TiWAl2Ni2 (Imm2)

This crystal was modelled from TiWCo4 (F-43m; itself made from TiCo2 by substitution) by making a 1 + 1 superlattice of Co and Al (001) planes, then replacing Co by Ni.

Method
Structure relaxed by PBE in the program VASP. Relaxed separately: the machine-learned potential MACE-MPA-0.

Computing times, on virtual CPUs of a shared server
Method | k-points | One run
PBE (VASP) | 12×12×12 | 3.8 min on 2 CPUs
MACE-MPA-0 | n/a | under 1 s on 1 CPU
One run is the wall time to compute the 6-atom cell from scratch, at fixed geometry with those k-points, plus any analysis of its bands, orbitals and charges, which differs between methods.

The density of states is a broadened average over interpolated bands, and can be 20% or more from the value at the Fermi level itself. The properties listed below are for a state with no moment on Ni.

Structure
The crystal is orthorhombic (Imm2). Its primitive cell in POSCAR format:
TiWAl2Ni2
1.0
4.9874 0 0
0 4.8081 0
-2.4937 2.404 3.3807
Ti Al Ni W
1 2 2 1
Direct
0.7507 0.7493 0.5013
0.876 0.3744 0.2511
0.3751 0.3744 0.2511
0.3758 0.3732 0.7517
0.3758 0.8751 0.7517
0.9965 0.0035 0.9931

Properties
Formation energy (eV/atom): PBE gives −0.380, MACE-MPA-0 gives −0.398
Volume per atom (Å³): PBE gives 13.51, MACE-MPA-0 gives 13.32
Bulk modulus (GPa): MACE-MPA-0 gives 204
Density of states at E_F (states/eV per atom): PBE gives 1.00

It has no band gap in PBE, and the states at the Fermi level are mainly Ni d, W d and Ti d. The force field EAM disagrees on the bulk modulus, giving 135 GPa.

Stability
At 0 K, MACE-MPA-0 finds no imaginary vibration in a supercell of 48 atoms.